Relaxed structures: Ti2NbVO8

In Ti2NbVO8, every O atom was replaced by S or Se. Each began in the structure of Ti2NbVO8, and the atoms and the lattice relaxed within its symmetry.

Ti2NbVS8 (Pmmm), spin-polarized, relaxed in PBE (VASP):
{"group": "Pmmm", "cell": {"a": 3.35, "b": 8.342, "c": 8.383}, "sites": [["Nb", "1f", 0.5, 0.5, 0], ["S", "2o", 0.5, 0.2001, 0], ["S", "2p", 0.5, 0.3053, 0.5], ["S", "2q", 0, 0, 0.3003], ["S", "2r", 0, 0.5, 0.2082], ["Ti", "1a", 0, 0, 0], ["Ti", "1d", 0.5, 0, 0.5], ["V", "1g", 0, 0.5, 0.5]]}

Ti2NbVSe8 (Pmmm), spin-polarized, unstable to distortion according to a learned potential, relaxed in PBE (VASP):
{"group": "Pmmm", "cell": {"a": 3.501, "b": 8.805, "c": 8.858}, "sites": [["Nb", "1f", 0.5, 0.5, 0], ["Se", "2o", 0.5, 0.2013, 0], ["Se", "2p", 0.5, 0.3026, 0.5], ["Se", "2q", 0, 0, 0.2987], ["Se", "2r", 0, 0.5, 0.209], ["Ti", "1a", 0, 0, 0], ["Ti", "1d", 0.5, 0, 0.5], ["V", "1g", 0, 0.5, 0.5]]}
